Computed properties of NaBeSb (P-6m2)

This crystal was derived from KBeSb (P-6m2) by replacing K by Na.

Method
r2SCAN: meta-GGA DFT (VASP), gave the structure
HSE06: hybrid DFT (VASP), at the r2SCAN geometry
PBEsol: plane-wave DFT (Quantum ESPRESSO), relaxed for itself
PET-OMAD-S: machine-learned potential, relaxed for itself

Computing times, on virtual CPUs of a shared Intel Xeon server
Method | k-points | One run
r2SCAN (VASP) | 8×8×5 | not given
PBEsol (Quantum ESPRESSO) | 8×8×5 | 44 s on 1 CPU
rSCAN (GPAW) | 8×8×5 | not given
MN12-L (VASP) | 8×8×5 | not given
HSEsol (VASP) | 4×4×3 | not given
HSE06 (VASP) | 4×4×3 | not given
PET-OMAD-S | n/a | under 1 s on 1 CPU
One run is the wall time to compute the 3-atom cell from scratch, at fixed geometry with those k-points, plus any analysis of its bands, orbitals and charges, which differs between methods. Semilocal runs correct the energies, forces and stresses of HSE06 (VASP) for a coarse k-mesh, and a single run's time leaves them out.

Spin-orbit coupling is left out of the properties listed below, though the crystal holds Sb. The HSE06 k-mesh is coarse, which can put its gap about 0.05 eV off.

Structure
The crystal is hexagonal (P-6m2). Its primitive cell in fractional coordinates:
a, b, c = 4.144, 4.144, 4.795 Å; α, β, γ = 90°, 90°, 120°
Be 0.3333 0.6667 0.5
Na 0 0 0
Sb 0.6667 0.3333 0.5

Properties
Property | Method and value
Band gap (eV) | r2SCAN gives 0.36, HSE06 gives 0.45, PBEsol gives 0.00
Formation energy (eV/atom) | r2SCAN gives −0.267, PBEsol gives −0.142, PET-OMAD-S gives −0.155
Volume per atom (Å³) | r2SCAN gives 23.78, PBEsol gives 23.26, PET-OMAD-S gives 23.02
Bulk modulus (GPa) | PBEsol gives 37, PET-OMAD-S gives 34
Harmonic-mean electron mass (m_e) | HSE06 gives 0.343
Harmonic-mean hole mass (m_e) | r2SCAN gives 0.41, HSE06 gives 0.38
Shear modulus (GPa) | PBEsol gives 20, PET-OMAD-S gives 22
Highest TO phonon at Γ (cm⁻¹) | PBEsol gives 539, PET-OMAD-S gives 529

In r2SCAN the valence edge is mainly Sb p; the conduction edge is mainly Be p and Na s.

Experiment
A sample of this composition has been made, with a cell that fits P63/mmc (Tiburtius et al., 1977).

Stability
At 0 K, r2SCAN finds no imaginary vibration at the zone centre.